Crystal record: LiLaVO4 (P4/nmm)

The starting structure is that of NaSmTiO4 (P4/nmm), with Ti replaced by V, Sm replaced by La, and Na replaced by Li.

Method
VASP relaxed the atoms and the lattice in PBE+U, with PBE PAW potentials (Li_sv, O, V_pv, La), a 520 eV cutoff, Gaussian smearing of 0.05 eV, U = 3.25 eV on V d and 4×4×2 k-points along the computed cell's own vectors. r2SCAN was run once at that geometry, with no U, from the same starting spins. The spins are collinear and spin–orbit coupling is left out, so no moment has an orbital part. An atom's moment is the part within a sphere round it, so the atoms' moments needn't add up to the cell's. In a test, such moments on V to Ni lay typically 0.2 to 0.4 μB from measured ordered moments. In a test, a search of spin orders like the one below ended with antiparallel spins for three in four known antiferromagnets, and with parallel ones for seven in eight ferromagnets.

Computing times, on virtual CPUs of a shared server
Method | k-points | Work | Runs | Total CPU time
PBE+U (VASP) | 4×4×2 | 1 cell of 28 atoms, relaxed | 8 | 5.8 h
r2SCAN (VASP) | 4×4×2 | 1 cell of 28 atoms, fixed geometry | 1 | 1.7 h
A total includes any relaxation, mostly from another method's geometry, and further runs for band edges, spin states, other properties or references, whose cells and meshes can differ.

A machine-learned potential finds that the relaxed structure, once disturbed, distorts and gains about 66 meV per atom or more. The PBE+U formation energy is against the pure elements, each relaxed by the same method but with no U on V. It includes the fitted corrections of Wang et al. (2021) that the Materials Project uses: −0.687 eV for each O and −1.700 eV for each V. In a test on known compounds, such values lay typically 0.05 eV per atom from measured enthalpies, and over 0.18 in one case of ten. It doesn't show whether the crystal is stable against other compounds.

Results
Net spin moment of the 28-atom cell: PBE+U gives 0.00 μB, r2SCAN gives 0.00 μB
Formation energy: PBE+U gives −2.937 eV/atom
Volume: PBE+U gives 12.60 Å³ per atom

In PBE+U the state given has antiparallel spins that cancel, and a gap at the computed k-points. Its spins started with sizes of 3 μB on V. The cell was doubled to hold this order. The crystal was first relaxed from a start with parallel spins, and two other patterns of signs were then tried at that geometry. The lower lay 42 meV per atom of V below the first state, so it was relaxed in its turn and is the one given. The first had parallel spins, with a net moment of 4.00 μB for this cell. An order that wasn't tried may lie lower. The relaxation kept the symmetry of the atoms and their starting spins. Any distortions of under 0.02 Å were then averaged out.

Structure
The crystal is tetragonal (P4/nmm). Its 28-atom cell in extended XYZ format, in Å:
28
Lattice="-3.8264 -3.8264 0 -3.8264 3.8264 0 0 0 -12.0481" pbc="T T T"
Li -5.74 0 -4.98
Li -3.826 -1.913 -7.068
Li -1.913 0 -4.98
Li -3.826 1.913 -7.068
O -3.826 -1.913 -0.952
O -5.74 0 -11.096
O -3.826 -1.913 -5.198
O -5.74 0 -6.85
O 0 0 -8.972
O -1.913 -1.913 -8.972
O 0 0 -3.076
O -1.913 -1.913 -3.076
O -3.826 1.913 -0.952
O -1.913 0 -11.096
O -3.826 1.913 -5.198
O -1.913 0 -6.85
O -3.826 0 -8.972
O -1.913 1.913 -8.972
O -3.826 0 -3.076
O -1.913 1.913 -3.076
V -5.74 0 -8.556
V -3.826 -1.913 -3.492
V -1.913 0 -8.556
V -3.826 1.913 -3.492
La -3.826 -1.913 -10.619
La -5.74 0 -1.429
La -3.826 1.913 -10.619
La -1.913 0 -1.429

Spin moments in μB, in the same order of atoms:
PBE+U: 0.00 0.00 0.00 0.00 0.00 0.00 −0.07 −0.07 0.00 0.00 0.00 0.00 0.00 0.00 0.07 0.07 0.00 0.00 0.00 0.00 0.99 0.99 −0.99 −0.99 0.00 0.00 0.00 0.00
r2SCAN: 0.00 0.00 0.00 0.00 0.00 0.00 −0.08 −0.08 0.00 0.00 0.00 0.00 0.00 0.00 0.08 0.08 0.00 0.00 0.00 0.00 0.94 0.94 −0.94 −0.94 0.00 0.00 0.00 0.00